Relaxed structures: Si2CGe

In Si2CGe, every Si atom was replaced by Sn or Pb. Each began in the structure of Si2CGe, and the atoms and the lattice relaxed within its symmetry.

Si2CGe (Pmm2), relaxed in PBEsol (VASP):
{"group": "Pmm2", "cell": {"a": 3.411, "b": 3.553, "c": 5.083}, "sites": [["C", "1d", 0.5, 0.5, 0.4895], ["Ge", "1c", 0.5, 0, 0.7025], ["Si", "1a", 0, 0, 0.0129], ["Si", "1b", 0, 0.5, 0.2951]]}

Si2CGe (Pmm2), relaxed in PBEsol+D3 (GPAW):
{"group": "Pmm2", "cell": {"a": 3.393, "b": 3.552, "c": 5.096}, "sites": [["C", "1d", 0.5, 0.5, 0.4893], ["Ge", "1c", 0.5, 0, 0.7011], ["Si", "1a", 0, 0, 0.0143], ["Si", "1b", 0, 0.5, 0.2953]]}

Si2CGe (Pmm2), relaxed in LDA (CP2K):
{"group": "Pmm2", "cell": {"a": 3.407, "b": 3.498, "c": 5.02}, "sites": [["C", "1d", 0.5, 0.5, 0.4892], ["Ge", "1c", 0.5, 0, 0.7065], ["Si", "1a", 0, 0, 0.0098], ["Si", "1b", 0, 0.5, 0.2945]]}

Sn2CGe (Pmm2), unstable to distortion according to a learned potential, relaxed in PBEsol (VASP) (doubtful):
{"group": "Pmm2", "cell": {"a": 3.286, "b": 4.288, "c": 5.991}, "sites": [["C", "1d", 0.5, 0.5, 0.498], ["Ge", "1b", 0, 0.5, 0.3112], ["Sn", "1a", 0, 0, 0.0515], ["Sn", "1c", 0.5, 0, 0.6394]]}

Sn2CGe (Pmm2), unstable to distortion according to a learned potential, relaxed in PBEsol+D3 (GPAW):
{"group": "Pmm2", "cell": {"a": 3.309, "b": 4.236, "c": 5.926}, "sites": [["C", "1d", 0.5, 0.5, 0.4995], ["Ge", "1b", 0, 0.5, 0.3091], ["Sn", "1a", 0, 0, 0.0469], ["Sn", "1c", 0.5, 0, 0.6446]]}

Sn2CGe (Pmm2), unstable to distortion according to a learned potential, relaxed in r2SCAN (VASP):
{"group": "Pmm2", "cell": {"a": 3.342, "b": 4.26, "c": 6.014}, "sites": [["C", "1d", 0.5, 0.5, 0.4952], ["Ge", "1b", 0, 0.5, 0.3093], ["Sn", "1a", 0, 0, 0.0475], ["Sn", "1c", 0.5, 0, 0.648]]}

Sn2CGe (Pmm2), unstable to distortion according to a learned potential, relaxed in LDA (CP2K):
{"group": "Pmm2", "cell": {"a": 3.288, "b": 4.168, "c": 5.901}, "sites": [["C", "1d", 0.5, 0.5, 0.4934], ["Ge", "1b", 0, 0.5, 0.3089], ["Sn", "1a", 0, 0, 0.0482], ["Sn", "1c", 0.5, 0, 0.6496]]}
